Relaxed structures: Ca2TiTeO6

In Ca2TiTeO6, every Ti atom was replaced by V, Zr, Sn or Hf. Each began in the structure of Ca2TiTeO6, and the atoms and the lattice relaxed within its symmetry.

Ca2VTeO6 (C2/m), spin-polarized, unstable to distortion according to a learned potential, relaxed in PBE (VASP):
{"group": "C2/m", "cell": {"a": 9.604, "b": 5.63, "c": 5.638, "beta": 123.94}, "sites": [["Ca", "4i", 0.2463, 0, 0.7233], ["O", "4i", 0.2354, 0.5, 0.8447], ["O", "8j", 0.0623, 0.2585, 0.3283], ["Te", "2a", 0, 0, 0], ["V", "2d", 0, 0.5, 0.5]]}

Ca2SnTeO6 (C2/m), held on the lattice of Ca2TiTeO6, relaxed in PBE (VASP):
{"group": "C2/m", "cell": {"a": 9.706, "b": 5.693, "c": 5.661, "beta": 124.36}, "sites": [["Ca", "4i", 0.2473, 0, 0.7204], ["O", "4i", 0.2431, 0.5, 0.8696], ["O", "8j", 0.0718, 0.2516, 0.3278], ["Sn", "2d", 0, 0.5, 0.5], ["Te", "2a", 0, 0, 0]]}
